Relaxed structures: Hf4SnGe

Films of Hf4SnGe with (101) faces were cut to different thicknesses. Each has the bulk's composition, and bare surfaces. The in-plane lattice was held at the bulk's, and all atoms relaxed.

Hf4SnGe (P4/mcc), relaxed in PBEsol:
{"group": "P4/mcc", "cell": {"a": 6.684, "c": 5.42}, "sites": [["Ge", "2c", 0.5, 0.5, 0.25], ["Hf", "8m", 0.1615, 0.3567, 0], ["Sn", "2a", 0, 0, 0.25]]}

The (101) surface of Hf4SnGe (P4/mcc), 4.2 Å film, relaxed in r2SCAN:
12
Lattice="6.739 0 0 0 8.668 0 0 0 16.0036" pbc="T T F"
Ge 3.414 1.797 6.57
Sn 6.654 6.089 6.629
Hf 5.735 3.201 6.791
Hf 2.513 7.751 6.784
Hf 2.356 4.308 7.44
Hf 5.501 0.139 7.717
Hf 1.238 1.651 8.287
Hf 4.383 6.149 8.564
Hf 4.226 2.707 9.22
Hf 1.004 7.256 9.213
Sn 0.085 4.369 9.374
Ge 3.325 8.66 9.434

The (101) surface of Hf4SnGe (P4/mcc), 4.2 Å film, relaxed in PBEsol:
12
Lattice="6.6835 0 0 0 8.6053 0 0 0 16.0036" pbc="T T F"
Sn 6.612 6.112 6.501
Ge 3.374 1.791 6.653
Hf 5.674 3.273 6.848
Hf 2.485 7.706 6.766
Hf 2.269 4.318 7.535
Hf 5.492 0.13 7.688
Hf 1.191 1.647 8.316
Hf 4.415 6.064 8.469
Hf 4.198 2.676 9.238
Hf 1.01 7.109 9.156
Ge 3.31 8.591 9.351
Sn 0.072 4.269 9.502

The (101) surface of Hf4SnGe (P4/mcc), 6.3 Å film, relaxed in r2SCAN:
18
Lattice="6.739 0 0 0 8.668 0 0 0 18.1085" pbc="T T F"
Sn 6.728 6.082 6.495
Hf 5.499 3.304 6.727
Ge 3.335 1.741 6.815
Hf 2.445 7.708 6.768
Hf 2.436 4.318 7.443
Hf 5.657 0.091 7.517
Hf 4.405 6.11 8.627
Hf 1.101 1.617 8.732
Ge 3.4 0.035 9.054
Sn 0.04 4.369 9.054
Hf 1.101 7.12 9.376
Hf 4.405 2.628 9.481
Hf 5.657 8.646 10.592
Hf 2.436 4.42 10.666
Hf 2.445 1.03 11.341
Ge 3.335 6.996 11.293
Hf 5.499 5.434 11.381
Sn 6.728 2.656 11.613

The (101) surface of Hf4SnGe (P4/mcc), 6.3 Å film, relaxed in PBEsol:
18
Lattice="6.6835 0 0 0 8.6053 0 0 0 18.1085" pbc="T T F"
Sn 6.639 5.99 6.526
Ge 3.301 1.68 6.84
Hf 5.536 3.147 6.756
Hf 2.393 7.606 6.79
Hf 5.616 0.062 7.526
Hf 2.431 4.265 7.475
Hf 1.082 1.623 8.712
Hf 4.364 6.07 8.663
Ge 3.355 0.035 9.054
Sn 0.025 4.337 9.054
Hf 4.364 2.605 9.446
Hf 1.082 7.051 9.397
Hf 5.616 0.007 10.583
Hf 2.431 4.409 10.633
Hf 2.393 1.069 11.318
Ge 3.301 6.995 11.268
Hf 5.536 5.527 11.353
Sn 6.639 2.684 11.583

The (101) surface of Hf4SnGe (P4/mcc), 8.4 Å film, relaxed in r2SCAN:
24
Lattice="6.739 0 0 0 8.668 0 0 0 20.2135" pbc="T T F"
Sn 6.678 6.066 6.476
Hf 5.741 3.114 6.703
Ge 3.424 1.732 6.759
Hf 2.405 7.77 6.792
Hf 2.434 4.274 7.448
Hf 5.683 0.035 7.564
Hf 1.141 1.689 8.549
Hf 4.366 6.119 8.603
Sn 0.013 4.466 9.031
Ge 3.395 0.065 9.139
Hf 4.365 2.703 9.398
Hf 1.078 7.158 9.394
Hf 2.374 4.315 10.816
Hf 5.661 8.528 10.819
Ge 3.344 6.953 11.074
Sn 6.726 2.552 11.182
Hf 2.373 0.899 11.611
Hf 5.598 5.329 11.664
Hf 1.056 6.983 12.65
Hf 4.305 2.744 12.766
Hf 4.334 7.917 13.422
Hf 0.998 3.904 13.51
Ge 3.315 5.286 13.455
Sn 0.061 0.952 13.738

The (101) surface of Hf4SnGe (P4/mcc), 8.4 Å film, relaxed in PBEsol:
24
Lattice="6.6835 0 0 0 8.6053 0 0 0 20.2135" pbc="T T F"
Sn 6.612 6.004 6.506
Hf 5.692 3.069 6.725
Ge 3.383 1.692 6.805
Hf 2.389 7.679 6.816
Hf 2.429 4.238 7.467
Hf 5.647 0.027 7.581
Hf 1.128 1.684 8.566
Hf 4.323 6.082 8.625
Sn 0.011 4.436 9.033
Ge 3.368 0.074 9.134
Hf 4.328 2.683 9.404
Hf 1.073 7.106 9.4
Hf 2.355 4.284 10.809
Hf 5.61 8.466 10.813
Ge 3.315 6.893 11.08
Sn 6.673 2.531 11.181
Hf 2.36 0.885 11.589
Hf 5.555 5.283 11.648
Hf 1.036 6.941 12.633
Hf 4.255 2.729 12.746
Ge 3.301 5.275 13.409
Hf 4.295 7.894 13.398
Hf 0.992 3.898 13.488
Sn 0.071 0.963 13.707
